Relaxed structures: Ga4TeSeS2

A uniaxial stress strained Ga4TeSeS2 along [001]. Positive strain is tensile. Indices refer to the conventional cell of the ordered crystal (Fmm2). The atoms and the rest of the lattice relaxed, so that the only stress is the imposed one.

Ga4TeSeS2 (Fmm2), -0.5% uniaxial strain along [001], relaxed in r2SCAN (VASP):
{"group": "Fmm2", "cell": {"a": 6.253, "b": 10.946, "c": 11.474}, "sites": [["Ga", "8b", 0.25, 0.25, 0.2794], ["Ga", "8d", 0.2386, 0, 0.9887], ["S", "8c", 0, 0.1605, 0.9844], ["Se", "4a", 0, 0, 0.3297], ["Te", "4a", 0, 0, 0.6653]]}

Ga4TeSeS2 (Fmm2), -0.5% uniaxial strain along [001], relaxed in PBEsol (GPAW):
{"group": "Fmm2", "cell": {"a": 6.219, "b": 10.683, "c": 10.82}, "sites": [["Ga", "8b", 0.25, 0.25, 0.264], ["Ga", "8d", 0.2381, 0, 0.9922], ["S", "8c", 0, 0.168, 0.9923], ["Se", "4a", 0, 0, 0.3224], ["Te", "4a", 0, 0, 0.6805]]}

Ga4TeSeS2 (Fmm2), -1% uniaxial strain along [001], relaxed in r2SCAN (VASP):
{"group": "Fmm2", "cell": {"a": 6.258, "b": 10.953, "c": 11.416}, "sites": [["Ga", "8b", 0.25, 0.25, 0.2783], ["Ga", "8d", 0.2384, 0, 0.9889], ["S", "8c", 0, 0.1603, 0.985], ["Se", "4a", 0, 0, 0.3293], ["Te", "4a", 0, 0, 0.6663]]}

Ga4TeSeS2 (Fmm2), -1% uniaxial strain along [001], relaxed in PBEsol (GPAW):
{"group": "Fmm2", "cell": {"a": 6.224, "b": 10.689, "c": 10.765}, "sites": [["Ga", "8b", 0.25, 0.25, 0.2619], ["Ga", "8d", 0.2378, 0, 0.9927], ["S", "8c", 0, 0.168, 0.9934], ["Se", "4a", 0, 0, 0.3225], ["Te", "4a", 0, 0, 0.6817]]}

Ga4TeSeS2 (Fmm2), -1.5% uniaxial strain along [001], relaxed in r2SCAN (VASP):
{"group": "Fmm2", "cell": {"a": 6.262, "b": 10.962, "c": 11.359}, "sites": [["Ga", "8b", 0.25, 0.25, 0.2771], ["Ga", "8d", 0.2382, 0, 0.9892], ["S", "8c", 0, 0.1603, 0.9856], ["Se", "4a", 0, 0, 0.329], ["Te", "4a", 0, 0, 0.6672]]}

Ga4TeSeS2 (Fmm2), -1.5% uniaxial strain along [001], relaxed in PBEsol (GPAW):
{"group": "Fmm2", "cell": {"a": 6.229, "b": 10.698, "c": 10.711}, "sites": [["Ga", "8b", 0.25, 0.25, 0.2598], ["Ga", "8d", 0.2375, 0, 0.9931], ["S", "8c", 0, 0.168, 0.9943], ["Se", "4a", 0, 0, 0.3225], ["Te", "4a", 0, 0, 0.683]]}

Ga4TeSeS2 (Fmm2), -1.5% uniaxial strain along [001], other dimensions held, relaxed in r2SCAN (VASP):
{"group": "Fmm2", "cell": {"a": 6.249, "b": 10.936, "c": 11.359}, "sites": [["Ga", "8b", 0.25, 0.25, 0.2766], ["Ga", "8d", 0.2382, 0, 0.9893], ["S", "8c", 0, 0.1607, 0.9858], ["Se", "4a", 0, 0, 0.3291], ["Te", "4a", 0, 0, 0.6675]]}

Ga4TeSeS2 (Fmm2), -1.5% uniaxial strain along [001], other dimensions held, relaxed in PBEsol (GPAW):
{"group": "Fmm2", "cell": {"a": 6.215, "b": 10.673, "c": 10.711}, "sites": [["Ga", "8b", 0.25, 0.25, 0.2593], ["Ga", "8d", 0.2376, 0, 0.9933], ["S", "8c", 0, 0.1685, 0.9945], ["Se", "4a", 0, 0, 0.3225], ["Te", "4a", 0, 0, 0.6833]]}
